Relaxed structures: Mg2SbN3

Films of Mg2SbN3 with (110) faces were cut to different thicknesses. Each has the bulk's composition, and bare surfaces. Indices refer to the conventional cell of the ordered crystal (Cmc21). The in-plane lattice was held at the bulk's, and all atoms relaxed.

The (110) surface of Mg2SbN3 (Cmc21), 5.1 Å film, relaxed in HSE06:
12
Lattice="5.3371 0 0 0 5.9104 0 0 0 16.543" pbc="T T F"
N 3.311 2.016 6.522
Mg 5.312 2.077 6.604
N 0.696 3.968 6.578
Sb 2.571 3.753 6.837
N 3.305 4.896 8.24
Mg 2.705 0.947 8.263
N 0.636 1.052 8.303
Mg 0.036 5.001 8.28
Sb 5.239 2.196 9.706
Mg 2.643 3.872 9.939
N 3.365 1.98 9.965
N 0.642 3.932 10.021

The (110) surface of Mg2SbN3 (Cmc21), 5.1 Å film, relaxed in PBEsol:
12
Lattice="5.3537 0 0 0 5.9251 0 0 0 16.543" pbc="T T F"
N 3.317 2.004 6.509
Mg 5.33 2.074 6.608
N 0.686 3.976 6.577
Sb 2.584 3.767 6.819
N 3.321 4.917 8.244
N 0.644 1.046 8.299
Mg 2.716 0.956 8.259
Mg 0.039 5.007 8.284
Sb 5.261 2.196 9.724
Mg 2.653 3.889 9.935
N 3.363 1.988 9.966
N 0.64 3.959 10.034

The (110) surface of Mg2SbN3 (Cmc21), 5.1 Å film, relaxed in r2SCAN:
12
Lattice="5.3572 0 0 0 5.9155 0 0 0 16.543" pbc="T T F"
N 3.324 2.012 6.527
Mg 5.332 2.071 6.613
N 0.692 3.966 6.583
Sb 2.587 3.772 6.807
N 3.32 4.908 8.238
N 0.641 1.046 8.305
Mg 2.711 0.953 8.261
Mg 0.033 5.001 8.282
Sb 5.266 2.182 9.736
Mg 2.653 3.883 9.93
N 3.37 1.988 9.96
N 0.646 3.942 10.016

The (110) surface of Mg2SbN3 (Cmc21), 10.2 Å film, relaxed in HSE06:
24
Lattice="5.3371 0 0 0 5.9104 0 0 0 21.6632" pbc="T T F"
N 3.299 2.017 6.571
N 0.675 3.958 6.554
Mg 5.289 2.075 6.69
Sb 2.544 3.752 6.833
Mg 2.679 0.935 8.215
N 3.293 4.898 8.21
N 0.604 1.032 8.343
Mg 0.021 4.958 8.254
Sb 0.055 2.019 9.933
N 0.609 3.881 9.98
Mg 2.693 4.004 10.013
N 3.362 1.944 10.057
N 0.693 1.069 11.606
Mg 0.024 4.919 11.65
Sb 2.724 0.994 11.731
N 3.278 5.042 11.684
N 3.272 1.98 13.32
Mg 0.01 2.078 13.448
Mg 2.689 3.965 13.409
N 0.624 4.025 13.453
Sb 5.213 5.171 14.83
Mg 2.62 0.937 14.973
N 0.63 0.996 15.092
N 3.344 4.965 15.109

The (110) surface of Mg2SbN3 (Cmc21), 10.2 Å film, relaxed in PBEsol:
24
Lattice="5.3537 0 0 0 5.9251 0 0 0 21.6632" pbc="T T F"
N 0.665 3.969 6.546
N 3.309 2.009 6.555
Mg 5.31 2.075 6.678
Sb 2.557 3.767 6.814
Mg 2.689 0.945 8.215
N 3.309 4.919 8.214
N 0.61 1.028 8.331
Mg 0.023 4.969 8.253
Sb 0.055 2.026 9.928
N 3.359 1.956 10.042
N 0.614 3.9 9.98
Mg 2.701 4.012 10.006
N 0.683 1.064 11.621
Sb 2.732 0.994 11.735
Mg 0.024 4.933 11.657
N 3.291 5.045 11.683
N 3.287 1.992 13.333
Mg 0.012 2.075 13.448
N 0.632 4.026 13.449
Mg 2.7 3.976 13.41
Sb 5.234 5.178 14.849
Mg 2.633 0.945 14.985
N 0.632 1.011 15.108
N 3.342 4.976 15.117

The (110) surface of Mg2SbN3 (Cmc21), 10.2 Å film, relaxed in r2SCAN:
24
Lattice="5.3572 0 0 0 5.9155 0 0 0 21.6632" pbc="T T F"
N 3.318 2.018 6.573
N 0.674 3.958 6.562
Mg 5.315 2.07 6.681
Sb 2.564 3.773 6.808
Mg 2.686 0.944 8.217
N 3.308 4.911 8.216
N 0.61 1.03 8.337
Mg 0.019 4.965 8.256
Sb 0.051 2.024 9.93
N 3.365 1.95 10.048
N 0.611 3.893 9.982
Mg 2.696 4.006 10.007
N 0.687 1.065 11.615
Sb 2.73 0.991 11.733
Mg 0.018 4.925 11.656
N 3.29 5.038 11.681
N 3.288 1.985 13.326
Mg 0.007 2.07 13.446
N 0.63 4.019 13.448
Mg 2.698 3.965 13.407
Sb 5.243 5.158 14.855
Mg 2.636 0.945 14.982
N 0.639 0.997 15.09
N 3.352 4.972 15.101

The (110) surface of Mg2SbN3 (Cmc21), 15.4 Å film, relaxed in HSE06:
36
Lattice="5.3371 0 0 0 5.9104 0 0 0 26.7834" pbc="T T F"
N 3.292 2.017 6.572
N 0.668 3.958 6.567
Mg 5.282 2.074 6.693
Sb 2.538 3.751 6.84
Mg 2.672 0.933 8.215
N 3.286 4.896 8.22
N 0.597 1.031 8.345
Mg 0.015 4.956 8.27
Sb 0.048 2.017 9.935
N 0.6 3.879 10.001
Mg 2.686 4.002 10.019
N 3.354 1.938 10.054
N 0.688 1.056 11.601
Sb 2.715 0.991 11.728
Mg 0.017 4.908 11.695
N 3.271 5.041 11.695
N 3.269 1.975 13.309
Mg 0.016 2.027 13.421
Mg 2.684 3.96 13.362
N 0.6 4.012 13.475
N 0.603 0.945 15.088
Mg 2.686 1.079 15.089
Sb 0.047 4.995 15.055
N 3.356 4.931 15.182
N 0.686 4.049 16.73
Mg 0.017 1.985 16.764
N 3.269 2.107 16.782
Sb 2.716 3.97 16.849
N 3.266 4.955 18.438
Mg 2.684 1.031 18.513
N 0.618 1.091 18.564
Mg 0.004 5.054 18.568
Sb 5.207 2.236 19.943
Mg 2.614 3.912 20.09
N 3.337 2.029 20.216
N 0.623 3.97 20.212

The (110) surface of Mg2SbN3 (Cmc21), 15.4 Å film, relaxed in PBEsol:
36
Lattice="5.3537 0 0 0 5.9251 0 0 0 26.7834" pbc="T T F"
N 3.303 2.012 6.549
N 0.66 3.972 6.553
Mg 5.304 2.077 6.675
Sb 2.552 3.769 6.816
Mg 2.683 0.945 8.207
N 3.303 4.919 8.217
N 0.605 1.029 8.326
Mg 0.019 4.969 8.262
Sb 0.048 2.026 9.923
N 3.352 1.952 10.032
N 0.605 3.901 9.994
Mg 2.694 4.011 10.006
N 0.677 1.053 11.609
Sb 2.724 0.994 11.725
Mg 0.016 4.924 11.692
N 3.284 5.045 11.69
N 3.282 1.985 13.317
Mg 0.015 2.031 13.42
Mg 2.692 3.971 13.363
N 0.605 4.016 13.467
N 0.607 0.956 15.093
Mg 2.693 1.078 15.092
Sb 0.047 5.007 15.058
N 3.354 4.949 15.175
Mg 0.017 1.99 16.777
N 3.282 2.1 16.789
N 0.675 4.049 16.752
Sb 2.725 3.975 16.86
Mg 2.696 1.032 18.521
N 3.281 4.972 18.458
N 0.626 1.082 18.566
Mg 0.006 5.057 18.576
Sb 5.229 2.233 19.968
Mg 2.627 3.924 20.109
N 3.336 2.03 20.23
N 0.626 3.99 20.234

The (110) surface of Mg2SbN3 (Cmc21), 15.4 Å film, relaxed in r2SCAN:
36
Lattice="5.3572 0 0 0 5.9155 0 0 0 26.7834" pbc="T T F"
N 3.313 2.017 6.571
N 0.669 3.958 6.571
Mg 5.31 2.069 6.682
Sb 2.559 3.771 6.813
Mg 2.681 0.943 8.214
N 3.304 4.91 8.222
N 0.605 1.029 8.337
Mg 0.016 4.963 8.268
Sb 0.045 2.023 9.929
N 3.359 1.946 10.043
N 0.604 3.892 9.998
Mg 2.691 4.005 10.011
N 0.682 1.053 11.608
Sb 2.722 0.991 11.729
Mg 0.012 4.915 11.692
N 3.284 5.038 11.691
N 3.282 1.979 13.316
Mg 0.011 2.029 13.422
Mg 2.69 3.963 13.362
N 0.604 4.013 13.468
N 0.606 0.954 15.092
Mg 2.691 1.077 15.091
Sb 0.043 5.001 15.054
N 3.36 4.938 15.175
N 0.68 4.046 16.74
Mg 0.012 1.987 16.773
N 3.282 2.1 16.785
Sb 2.724 3.969 16.854
N 3.284 4.962 18.446
Mg 2.694 1.029 18.516
N 0.625 1.082 18.562
Mg 0.002 5.049 18.569
Sb 5.238 2.22 19.971
Mg 2.631 3.923 20.101
N 3.347 2.034 20.212
N 0.634 3.975 20.212
